Relaxed structures: Na2Li2TeSe

The amount of Zn in Na2Li2TeSe was varied, by putting it in place of one Na atom (next to 6 Li, 1 Se and 3 Te) in cells of 42, 24 and 12 atoms. In each cell the atoms and the lattice relaxed.

Zn substituting for Na (next to 6 Li, 1 Se and 3 Te) in Na2Li2TeSe (R3m), 7.14% Zn, relaxed in PBEsol (VASP):
{"group": "R3", "cell": {"a": 12.403, "c": 23.164}, "sites": [["Li", "3a", 0, 0, 0.4325], ["Li", "3a", 0, 0, 0.9409], ["Li", "9b", 0.0469, 0.2352, 0.6106], ["Li", "9b", 0.0578, 0.2365, 0.1217], ["Li", "9b", 0.1386, 0.7135, 0.9405], ["Li", "9b", 0.1395, 0.7144, 0.4531], ["Na", "3a", 0, 0, 0.2049], ["Na", "9b", 0.0463, 0.238, 0.8673], ["Na", "9b", 0.0497, 0.2435, 0.3561], ["Na", "9b", 0.1455, 0.7184, 0.6901], ["Na", "9b", 0.149, 0.711, 0.2013], ["Se", "3a", 0, 0, 0.5869], ["Se", "9b", 0.0507, 0.2421, 0.236], ["Se", "9b", 0.1416, 0.7141, 0.5698], ["Te", "3a", 0, 0, 0.0744], ["Te", "9b", 0.0441, 0.2192, 0.7369], ["Te", "9b", 0.1434, 0.7161, 0.0718], ["Zn", "3a", 0, 0, 0.6942]]}

Zn substituting for Na (next to 6 Li, 1 Se and 3 Te) in Na2Li2TeSe (R3m), 12.5% Zn, spin-polarized, relaxed in PBEsol (VASP):
{"group": "R3m", "cell": {"a": 9.38, "c": 23.099}, "sites": [["Li", "3a", 0, 0, 0.1227], ["Li", "3a", 0, 0, 0.6303], ["Li", "9b", 0.0024, 0.5012, 0.1191], ["Li", "9b", 0.0088, 0.5044, 0.6278], ["Na", "3a", 0, 0, 0.3673], ["Na", "9b", 0.0003, 0.5002, 0.8805], ["Na", "9b", 0.1671, 0.3342, 0.7046], ["Se", "3a", 0, 0, 0.9961], ["Se", "9b", 0.1678, 0.3357, 0.3344], ["Te", "3a", 0, 0, 0.4971], ["Te", "9b", 0.0179, 0.5089, 0.5016], ["Zn", "3a", 0, 0, 0.882]]}

Zn substituting for Na (next to 6 Li, 1 Se and 3 Te) in Na2Li2TeSe (R3m), 25% Zn, relaxed in PBEsol (VASP):
12
Lattice="2.3781 4.119 0 -2.3781 4.119 0 0 2.746 14.7207" pbc="T T T"
Se 0 8.238 0.141
Na 0 2.746 0.898
Li 0 8.238 2.866
Te 0 2.746 3.889
Zn 0 5.492 4.481
Li 0 2.746 6.552
Se 0 5.492 7.183
Na 0 8.238 7.976
Li 0 5.492 9.963
Te 0 8.238 10.973
Na 0 2.746 12.074
Li 0 8.238 13.969
